Tetragonal NiPdZn2As2 from first principles

This crystal was derived from NiZnAs (F-43m) by replacing 50% of the Ni by Pd in an ordered pattern.

The DFT code relaxed the cell in r2SCAN, with the DFT code's soft PAW datasets, plane waves to 500 eV, Gaussian smearing of 0.1 eV. A copy was also relaxed with the hybrid HSE06, PBEsol and the machine-learned potential PET-OMat-S.

Computing times, on virtual CPUs of a shared AMD EPYC server
Method | k-points | One run
r2SCAN | 9×9×6 | 64 s on 1 CPU
PBEsol | 9×9×6 | 44 s on 1 CPU
r2SCAN (second run) | 9×9×6 | 42 s on 1 CPU
HSE12s | 7×7×5 | 55 s on 4 CPUs
HSE06 | 7×7×5 | 50 s on 4 CPUs
PET-OMat-S | n/a | under 1 s on 1 CPU
PBEsol+DMFT (w2dynamics) | 8×8×6 | not given
One run is the wall time to compute the 6-atom cell from scratch, at fixed geometry with those k-points, plus any analysis of its bands, orbitals and charges, which differs between methods. DMFT's k-points and times are for primitive cells, which can have fewer atoms, and one run covers its bands and all the iterations of its loop.

The properties listed below are for a state with no moment on Ni. HSE06 tends to make a metal's bands too wide and its moments too large, so a GGA is often nearer to measurement. The density of states is a broadened average over interpolated bands, and can be 20% or more from the value at the Fermi level itself.

data_NiPdZn2As2
_symmetry_space_group_name_H-M 'P-4m2'
_symmetry_Int_Tables_number 115
_cell_length_a 4.003
_cell_length_b 4.003
_cell_length_c 6.019
_cell_angle_alpha 90
_cell_angle_beta 90
_cell_angle_gamma 90
loop_
_atom_site_label
_atom_site_fract_x
_atom_site_fract_y
_atom_site_fract_z
Pd1 0 0 0
Ni1 0.5 0.5 0.5
Zn1 0.5 0 0.2668
As1 0 0.5 0.2764

Property | Method and value
Formation energy (eV/atom) | r2SCAN gives −0.291, HSE06 gives −0.356, PBEsol gives −0.275, PET-OMat-S gives −0.260
Volume per atom (Å³) | r2SCAN gives 16.07, HSE06 gives 16.14, PBEsol gives 15.84, PET-OMat-S gives 16.62
Bulk modulus (GPa) | HSE06 gives 116, PBEsol gives 123, PET-OMat-S gives 103
Density of states at E_F (states/eV per atom) | r2SCAN gives 0.32, HSE06 gives 0.21, PBEsol gives 0.35
Shear modulus (GPa) | PBEsol gives 27, PET-OMat-S gives 25
Debye temperature from elasticity (K) | PBEsol gives 250, PET-OMat-S gives 240

It has no band gap in r2SCAN. It has none in HSE12s or HSE06 either. Dynamical mean-field theory (PBEsol+DMFT in w2dynamics; U = 8.5 eV and J = 0.93 eV on Ni d; U = 5.1 eV and J = 0.7 eV on Pd d; a static U of 2 eV on As p) describes the paramagnet at 600 K. Such results depend on U and J, and some true Mott insulators stay metals. The paramagnet is a Fermi liquid. It has a mass enhancement of 1.1 and no large unscreened d moment.

At 0 K, r2SCAN finds no imaginary vibration at the zone centre.